Computed properties of SrCa5Se6 (C2/m)

The starting structure is a calculated one from the Alexandria database (agm006123011).

How was it computed?
HSE06: hybrid DFT (our DFT code), gave the structure
r2SCAN: meta-GGA DFT (our DFT code), relaxed for itself
PET-OMat-S+D3(BJ): machine-learned potential, relaxed for itself
TM: meta-GGA DFT (VASP), at the HSE06 geometry

Computing times, on virtual CPUs of a shared AMD EPYC server
Method | k-points | One run
HSE06 (our DFT code) | 5×5×4 | 83 s on 6 CPUs
HSE06 (VASP) | 2×2×2 | not given
r2SCAN (our DFT code) | 5×5×4 | 2.4 min on 1 CPU
TM (VASP) | 5×5×4 | not given
r2SCAN+D3(BJ) (our DFT code) | 5×5×4 | 60 s on 1 CPU
HISS (our DFT code) | 2×2×2 | 82 s on 1 CPU
PET-OMat-S+D3(BJ) | n/a | under 1 s on 1 CPU
One run is the wall time to compute the 12-atom cell from scratch, at fixed geometry with those k-points, plus any analysis of its bands, orbitals and charges, which differs between methods. Semilocal runs correct the energies, forces and stresses of HSE06 (VASP) and HISS (our DFT code) for a coarse k-mesh, and a single run's time leaves them out.

TM is Tao and Mo's meta-GGA, which comes from an expansion of the density matrix. TM typically makes a semiconductor's gap 1.0 eV too narrow.

Where are the atoms?
The crystal is monoclinic, C2/m (No. 12), with a = 7.349 Å, b = 12.728 Å, c = 7.347 Å, β = 109.5°. Its sites are Ca 2d (0, 1/2, 1/2), 4g (0, 0.3330, 0), 4h (0, 0.1660, 1/2); Se 4i (0.744, 0, 0.255), 8j (0.255, 0.1703, 0.254); Sr 2a (0, 0, 0). Sr has 6 Se at 3.06 Å; Ca has 6 Se at 2.94 to 3.01 Å.

What does the calculation predict?
Property | Method and value
Band gap (eV) | HSE06 gives 3.02, r2SCAN gives 2.54, TM gives 2.18
Formation energy (eV/atom) | HSE06 gives −2.213, r2SCAN gives −2.326, PET-OMat-S+D3(BJ) gives −2.094
Volume per atom (Å³) | HSE06 gives 26.99, r2SCAN gives 26.92, PET-OMat-S+D3(BJ) gives 26.16
Bulk modulus (GPa) | PET-OMat-S+D3(BJ) gives 49
Harmonic-mean hole mass (m_e) | r2SCAN gives 0.44, TM gives 0.43
Shear modulus (GPa) | PET-OMat-S+D3(BJ) gives 34
Debye temperature from elasticity (K) | PET-OMat-S+D3(BJ) gives 321
Highest TO phonon at Γ (cm⁻¹) | PET-OMat-S+D3(BJ) gives 246

In HSE06 the gap is indirect; the valence edge is mainly Se p; the conduction edge is mainly Ca d.

What is known of its stability?
At 0 K, PBEsol in our DFT code finds no imaginary vibration at the zone centre.